Relaxed structures: Pb2TiNbO6

One point defect at a time was put into Pb2TiNbO6: O vacancy (next to 2 Nb); Ti-on-Pb antisite. The perfect cell has 30 atoms. Its lattice was held, and the atoms relaxed.

Pb2TiNbO6 (P4/mmm), relaxed in PBEsol (Quantum ESPRESSO):
{"group": "P4/mmm", "cell": {"a": 3.985, "c": 7.962}, "sites": [["Nb", "1d", 0.5, 0.5, 0.5], ["O", "2e", 0, 0.5, 0.5], ["O", "2f", 0, 0.5, 0], ["O", "2h", 0.5, 0.5, 0.2474], ["Pb", "2g", 0, 0, 0.2311], ["Ti", "1c", 0.5, 0.5, 0]]}

A neutral O vacancy (next to 2 Nb) in Pb2TiNbO6 (P4/mmm), 30-atom cell, relaxed in PBEsol (Quantum ESPRESSO):
{"group": "P2/m", "cell": {"a": 5.636, "b": 7.962, "c": 8.911, "beta": 108.43}, "sites": [["Nb", "1a", 0, 0, 0], ["Nb", "2m", 0.3288, 0, 0.6714], ["O", "1c", 0, 0, 0.5], ["O", "1f", 0, 0.5, 0.5], ["O", "1h", 0.5, 0.5, 0.5], ["O", "2i", 0, 0.2514, 0], ["O", "2m", 0.1735, 0, 0.8347], ["O", "2m", 0.3307, 0, 0.1727], ["O", "2n", 0.1809, 0.5, 0.8399], ["O", "2n", 0.3337, 0.5, 0.1665], ["O", "4o", 0.3388, 0.2515, 0.6648], ["Pb", "2j", 0.5, 0.2775, 0], ["Pb", "4o", 0.199, 0.2599, 0.3425], ["Ti", "1b", 0, 0.5, 0], ["Ti", "2n", 0.3223, 0.5, 0.6674]]}

A neutral Ti-on-Pb antisite in Pb2TiNbO6 (P4/mmm), 30-atom cell, spin-polarized, relaxed in PBEsol (Quantum ESPRESSO):
30
Lattice="3.9851 3.9851 0 0 0 -7.9616 -7.9702 3.9851 0" pbc="T T T"
O -2.142 2.077 -7.841
O 2.278 2.3 -7.791
O -1.929 5.85 -7.841
Pb -4.099 3.926 -7.684
Pb -0.081 3.893 -7.684
Ti 3.737 3.759 -6.604
O -0.055 1.777 -6.132
O -6.215 3.952 -6.132
Ti -2.024 1.984 -5.861
Ti -2.023 5.968 -5.861
Ti 1.931 1.953 -5.847
O -3.996 2.226 -5.785
O -1.781 3.996 -5.785
O 1.844 3.983 -5.825
O -4.009 5.851 -5.825
O 1.836 1.858 -3.877
O -1.81 2.017 -3.897
Pb -4.024 3.912 -3.9
Pb -0.094 3.968 -3.9
O -1.99 6.182 -3.897
Pb 0.061 0.083 -3.62
O -3.965 2.073 -1.992
O -1.934 4.027 -1.992
O 1.982 4.029 -1.972
O -3.963 5.989 -1.972
Nb -1.97 2.015 -1.853
Nb -1.992 6.022 -1.853
Nb 2.036 2.058 -1.776
O 0.029 2.044 -1.713
O -5.948 4.036 -1.713
